Relaxed structures: LiCuAl2Se4

In LiCuAl2Se4, every Al atom was replaced by Sc or Ga. Each began in the structure of LiCuAl2Se4, and the atoms and the lattice relaxed within its symmetry.

LiCuAl2Se4 (I-42m), relaxed in WC (GPAW):
{"group": "I-42m", "cell": {"a": 5.509, "c": 11.586}, "sites": [["Al", "4d", 0, 0.5, 0.25], ["Cu", "2b", 0, 0, 0.5], ["Li", "2a", 0, 0, 0], ["Se", "8i", 0.2445, 0.2445, 0.6266]]}

LiCuAl2Se4 (I-42m), relaxed in OFR2 (VASP):
{"group": "I-42m", "cell": {"a": 5.49, "c": 11.538}, "sites": [["Al", "4d", 0, 0.5, 0.25], ["Cu", "2b", 0, 0, 0.5], ["Li", "2a", 0, 0, 0], ["Se", "8i", 0.2456, 0.2456, 0.6266]]}

LiCuAl2Se4 (I-42m), relaxed in sX-LDA (VASP):
{"group": "I-42m", "cell": {"a": 5.422, "c": 11.579}, "sites": [["Al", "4d", 0, 0.5, 0.25], ["Cu", "2b", 0, 0, 0.5], ["Li", "2a", 0, 0, 0], ["Se", "8i", 0.2498, 0.2498, 0.1292]]}

LiCuSc2Se4 (I-42m), relaxed in PBEsol (our DFT code):
{"group": "I-42m", "cell": {"a": 5.879, "c": 11.331}, "sites": [["Cu", "2b", 0, 0, 0.5], ["Li", "2a", 0, 0, 0], ["Sc", "4d", 0, 0.5, 0.25], ["Se", "8i", 0.241, 0.241, 0.6187]]}

LiCuSc2Se4 (I-42m), relaxed in OFR2 (VASP):
{"group": "I-42m", "cell": {"a": 5.876, "c": 11.363}, "sites": [["Cu", "2b", 0, 0, 0.5], ["Li", "2a", 0, 0, 0], ["Sc", "4d", 0, 0.5, 0.25], ["Se", "8i", 0.2425, 0.2425, 0.6185]]}

LiCuSc2Se4 (I-42m), relaxed in sX-LDA (VASP):
{"group": "I-42m", "cell": {"a": 5.846, "c": 11.445}, "sites": [["Cu", "2b", 0, 0, 0.5], ["Li", "2a", 0, 0, 0], ["Sc", "4d", 0, 0.5, 0.25], ["Se", "8i", 0.2477, 0.2477, 0.6203]]}

LiCuGa2Se4 (I-42m), relaxed in WC (GPAW):
{"group": "I-42m", "cell": {"a": 5.55, "c": 11.561}, "sites": [["Cu", "2b", 0, 0, 0.5], ["Ga", "4d", 0, 0.5, 0.25], ["Li", "2a", 0, 0, 0], ["Se", "8i", 0.244, 0.244, 0.6238]]}

LiCuGa2Se4 (I-42m), relaxed in OFR2 (VASP):
{"group": "I-42m", "cell": {"a": 5.507, "c": 11.523}, "sites": [["Cu", "2b", 0, 0, 0.5], ["Ga", "4d", 0, 0.5, 0.25], ["Li", "2a", 0, 0, 0], ["Se", "8i", 0.2452, 0.2452, 0.6245]]}

LiCuGa2Se4 (I-42m), relaxed in sX-LDA (VASP):
{"group": "I-42m", "cell": {"a": 5.464, "c": 11.597}, "sites": [["Cu", "2b", 0, 0, 0.5], ["Ga", "4d", 0, 0.5, 0.25], ["Li", "2a", 0, 0, 0], ["Se", "8i", 0.2499, 0.2499, 0.6266]]}

LiCuGa2Se4 (I-42m), held on the lattice of LiCuAl2Se4, relaxed in HSE06 (our DFT code):
{"group": "I-42m", "cell": {"a": 5.515, "c": 11.728}, "sites": [["Cu", "2b", 0, 0, 0.5], ["Ga", "4d", 0, 0.5, 0.25], ["Li", "2a", 0, 0, 0], ["Se", "8i", 0.2469, 0.2469, 0.6267]]}

LiCuGa2Se4 (I-42m), held on the lattice of LiCuAl2Se4, relaxed in PBEsol (our DFT code):
{"group": "I-42m", "cell": {"a": 5.501, "c": 11.524}, "sites": [["Cu", "2b", 0, 0, 0.5], ["Ga", "4d", 0, 0.5, 0.25], ["Li", "2a", 0, 0, 0], ["Se", "8i", 0.2447, 0.2447, 0.6237]]}

LiCuGa2Se4 (I-42m), held on the lattice of LiCuAl2Se4, relaxed in r2SCAN (our DFT code):
{"group": "I-42m", "cell": {"a": 5.517, "c": 11.624}, "sites": [["Cu", "2b", 0, 0, 0.5], ["Ga", "4d", 0, 0.5, 0.25], ["Li", "2a", 0, 0, 0], ["Se", "8i", 0.2452, 0.2452, 0.6254]]}

LiCuGa2Se4 (I-42m), held on the lattice of LiCuAl2Se4, relaxed in WC (GPAW):
{"group": "I-42m", "cell": {"a": 5.509, "c": 11.586}, "sites": [["Cu", "2b", 0, 0, 0.5], ["Ga", "4d", 0, 0.5, 0.25], ["Li", "2a", 0, 0, 0], ["Se", "8i", 0.2446, 0.2446, 0.6237]]}

LiCuGa2Se4 (I-42m), held on the lattice of LiCuAl2Se4, relaxed in OFR2 (VASP):
{"group": "I-42m", "cell": {"a": 5.49, "c": 11.538}, "sites": [["Cu", "2b", 0, 0, 0.5], ["Ga", "4d", 0, 0.5, 0.25], ["Li", "2a", 0, 0, 0], ["Se", "8i", 0.2454, 0.2454, 0.6245]]}

LiCuGa2Se4 (I-42m), held on the lattice of LiCuAl2Se4, relaxed in sX-LDA (VASP):
{"group": "I-42m", "cell": {"a": 5.423, "c": 11.579}, "sites": [["Cu", "2b", 0, 0, 0.5], ["Ga", "4d", 0, 0.5, 0.25], ["Li", "2a", 0, 0, 0], ["Se", "8i", 0.2497, 0.2497, 0.1261]]}
